Relaxed structures: Pd2Ge3

In Pd2Ge3, every Ge atom was replaced by Al, Si or Pb. Each began in the structure of Pd2Ge3, and the atoms and the lattice relaxed within its symmetry.

Pd2Ge3 (P63/mmc), relaxed in PBEsol (our DFT code):
{"group": "P6_3/mmc", "cell": {"a": 4.002, "c": 12.498}, "sites": [["Ge", "2b", 0, 0, 0.25], ["Ge", "4f", "1/3", "2/3", 0.5637], ["Pd", "4f", "1/3", "2/3", 0.1432]]}

Pd2Ge3 (P63/mmc), relaxed in rVV10 (Quantum ESPRESSO):
{"group": "P6_3/mmc", "cell": {"a": 4.075, "c": 12.867}, "sites": [["Ge", "2b", 0, 0, 0.25], ["Ge", "4f", "1/3", "2/3", 0.5619], ["Pd", "4f", "1/3", "2/3", 0.1436]]}

Pd2Ge3 (P63/mmc), relaxed in MS0 (VASP):
{"group": "P6_3/mmc", "cell": {"a": 3.999, "c": 12.378}, "sites": [["Ge", "2b", 0, 0, 0.25], ["Ge", "4f", "1/3", "2/3", 0.5639], ["Pd", "4f", "1/3", "2/3", 0.1427]]}

Pd2Al3 (P63/mmc), unstable to distortion according to a learned potential, relaxed in PBEsol (our DFT code):
{"group": "P6_3/mmc", "cell": {"a": 3.87, "c": 12.954}, "sites": [["Al", "2b", 0, 0, 0.25], ["Al", "4f", "1/3", "2/3", 0.5608], ["Pd", "4f", "1/3", "2/3", 0.1431]]}

Pd2Al3 (P63/mmc), unstable to distortion according to a learned potential, relaxed in MS0 (VASP):
{"group": "P6_3/mmc", "cell": {"a": 3.881, "c": 12.901}, "sites": [["Al", "2b", 0, 0, 0.25], ["Al", "4f", "1/3", "2/3", 0.5617], ["Pd", "4f", "1/3", "2/3", 0.1429]]}

Pd2Si3 (P63/mmc), relaxed in PBEsol (our DFT code):
{"group": "P6_3/mmc", "cell": {"a": 3.85, "c": 12.12}, "sites": [["Pd", "4f", "1/3", "2/3", 0.1411], ["Si", "2b", 0, 0, 0.25], ["Si", "4f", "1/3", "2/3", 0.5596]]}

Pd2Si3 (P63/mmc), relaxed in MS0 (VASP):
{"group": "P6_3/mmc", "cell": {"a": 3.85, "c": 12.107}, "sites": [["Pd", "4f", "1/3", "2/3", 0.1412], ["Si", "2b", 0, 0, 0.25], ["Si", "4f", "1/3", "2/3", 0.5596]]}

Pd2Si3 (P63/mmc), relaxed in HSE06 (our DFT code):
{"group": "P6_3/mmc", "cell": {"a": 3.835, "c": 12.244}, "sites": [["Pd", "4f", "1/3", "2/3", 0.1419], ["Si", "2b", 0, 0, 0.25], ["Si", "4f", "1/3", "2/3", 0.5561]]}

Pd2Pb3 (P63/mmc), relaxed in rVV10 (Quantum ESPRESSO):
{"group": "P6_3/mmc", "cell": {"a": 4.609, "c": 13.686}, "sites": [["Pb", "2b", 0, 0, 0.25], ["Pb", "4f", "1/3", "2/3", 0.5715], ["Pd", "4f", "1/3", "2/3", 0.147]]}

Pd2Pb3 (P63/mmc), relaxed in r2SCAN (our DFT code):
{"group": "P6_3/mmc", "cell": {"a": 4.542, "c": 13.476}, "sites": [["Pb", "2b", 0, 0, 0.25], ["Pb", "4f", "1/3", "2/3", 0.5716], ["Pd", "4f", "1/3", "2/3", 0.1469]]}

Pd2Pb3 (P63/mmc), relaxed in MS0 (VASP):
{"group": "P6_3/mmc", "cell": {"a": 4.495, "c": 13.396}, "sites": [["Pb", "2b", 0, 0, 0.25], ["Pb", "4f", "1/3", "2/3", 0.5711], ["Pd", "4f", "1/3", "2/3", 0.1472]]}

Pd2Pb3 (P63/mmc), relaxed in HSE06 (our DFT code):
{"group": "P6_3/mmc", "cell": {"a": 4.539, "c": 13.44}, "sites": [["Pb", "2b", 0, 0, 0.25], ["Pb", "4f", "1/3", "2/3", 0.5714], ["Pd", "4f", "1/3", "2/3", 0.1465]]}

Pd2Si3 (P63/mmc), held on the lattice of Pd2Ge3, relaxed in PBEsol (our DFT code):
{"group": "P6_3/mmc", "cell": {"a": 4.002, "c": 12.498}, "sites": [["Pd", "4f", "1/3", "2/3", 0.1401], ["Si", "2b", 0, 0, 0.25], ["Si", "4f", "1/3", "2/3", 0.5601]]}

Pd2Si3 (P63/mmc), held on the lattice of Pd2Ge3, relaxed in r2SCAN (our DFT code):
{"group": "P6_3/mmc", "cell": {"a": 4.01, "c": 12.63}, "sites": [["Pd", "4f", "1/3", "2/3", 0.1408], ["Si", "2b", 0, 0, 0.25], ["Si", "4f", "1/3", "2/3", 0.5558]]}

Pd2Si3 (P63/mmc), held on the lattice of Pd2Ge3, relaxed in MS0 (VASP):
{"group": "P6_3/mmc", "cell": {"a": 3.998, "c": 12.378}, "sites": [["Pd", "4f", "1/3", "2/3", 0.1396], ["Si", "2b", 0, 0, 0.25], ["Si", "4f", "1/3", "2/3", 0.5617]]}

Pd2Si3 (P63/mmc), held on the lattice of Pd2Ge3, relaxed in HSE06 (our DFT code):
{"group": "P6_3/mmc", "cell": {"a": 4.004, "c": 12.601}, "sites": [["Pd", "4f", "1/3", "2/3", 0.1409], ["Si", "2b", 0, 0, 0.25], ["Si", "4f", "1/3", "2/3", 0.5558]]}
